Computed properties of NaInTe2 (R-3m)

NaInTe2 was modelled from NaInSe2 (R-3m) by replacing Se by Te.

PBEsol: plane-wave DFT (VASP), gave the structure
PET-OMat-S: machine-learned potential, relaxed for itself
r2SCAN+D3(BJ): meta-GGA DFT (GPAW), at the PBEsol geometry
PBEsol+D3(BJ): plane-wave DFT (GPAW), relaxed for itself

Computing times, on virtual CPUs of a shared Intel Xeon server
Method | k-points | One run
PBEsol (VASP) | 8×8×8 | not given
PBEsol+D3(BJ) (GPAW) | 8×8×8 | 2 min on 2 CPUs
r2SCAN+D3(BJ) (GPAW) | 8×8×8 | 10 min on 2 CPUs
PET-OMat-S | n/a | under 1 s on 1 CPU
One run is the wall time to compute the 4-atom cell from scratch, at fixed geometry with those k-points, plus any analysis of its bands, orbitals and charges, which differs between methods.

Spin-orbit coupling is left out of the properties listed below, though the crystal holds Te.

Trigonal, R-3m (No. 166, hexagonal axes), with a = 4.256 Å, c = 22.692 Å
Na 3b (0, 0, 1/2)
Te 6c (0, 0, 0.2595)
In 3a (0, 0, 0)

Na has 6 Te at 3.24 Å; In has 6 Te at 2.97 Å.

Property | PBEsol | PET-OMat-S | r2SCAN+D3(BJ) | PBEsol+D3(BJ)
Band gap (eV) | 0.00 | n/a | 0.30 | 0.00
Formation energy (eV/atom) | −0.514 | −0.540 | n/a | −0.508
Volume per atom (Å³) | 29.66 | 31.26 | n/a | 27.79
Bulk modulus (GPa) | 32 | 28 | n/a | n/a
Shear modulus (GPa) | 18 | 15 | n/a | n/a
Debye temperature from elasticity (K) | 192 | 178 | n/a | n/a
Highest TO phonon at Γ (cm⁻¹) | 162 | 157 | n/a | 176

It has no band gap in PBEsol. Local-orbital vdW-DF2 in the program SIESTA disagrees on the volume per atom, giving 34.17 Å³.

A sample of this composition has been made, with a cell that fits I4/mcm (quoted by Elbaa et al., 2026).

At 0 K, PBEsol finds no imaginary vibration at the zone centre.